Relaxed structures: ZrTiO4

In ZrTiO4, a fraction x of the Zr atoms was replaced by Hf. Every composition used one cell of 12 atoms with 2 of these sites, and the atoms and the lattice relaxed.

ZrTiO4 (Pmc21), relaxed in PBEsol (VASP):
{"group": "Pmc2_1", "cell": {"a": 3.855, "b": 9.37, "c": 6.13}, "sites": [["O", "2a", 0, 0.0025, 0.2557], ["O", "2a", 0, 0.312, 0.041], ["O", "2b", 0.5, 0.148, 0.9882], ["O", "2b", 0.5, 0.4703, 0.7131], ["Ti", "2a", 0, 0.1029, 0.0084], ["Zr", "2b", 0.5, 0.3766, 0.9935]]}

HfZrTi2O8 (Pm), relaxed in PBEsol (VASP):
{"group": "Pm", "cell": {"a": 6.13, "b": 3.851, "c": 9.336, "beta": 90.03}, "sites": [["Hf", "1b", 0.4957, 0.5, 0.3758], ["O", "1a", 0.041, 0, 0.6879], ["O", "1a", 0.2536, 0, 0.9986], ["O", "1a", 0.5359, 0, 0.3145], ["O", "1a", 0.7526, 0, 0.0023], ["O", "1b", 0.2195, 0.5, 0.4715], ["O", "1b", 0.4887, 0.5, 0.15], ["O", "1b", 0.7182, 0.5, 0.5249], ["O", "1b", 0.9865, 0.5, 0.852], ["Ti", "1a", 0.0062, 0, 0.8971], ["Ti", "1a", 0.5061, 0, 0.1037], ["Zr", "1b", 0.996, 0.5, 0.6218]]}

HfTiO4 (Pmc21), relaxed in PBEsol (VASP):
{"group": "Pmc2_1", "cell": {"a": 3.85, "b": 9.294, "c": 6.132}, "sites": [["Hf", "2b", 0.5, 0.3773, 0.9972], ["O", "2a", 0, 0.0016, 0.2519], ["O", "2a", 0, 0.3148, 0.0339], ["O", "2b", 0.5, 0.1498, 0.9883], ["O", "2b", 0.5, 0.4768, 0.7241], ["Ti", "2a", 0, 0.1036, 0.0046]]}
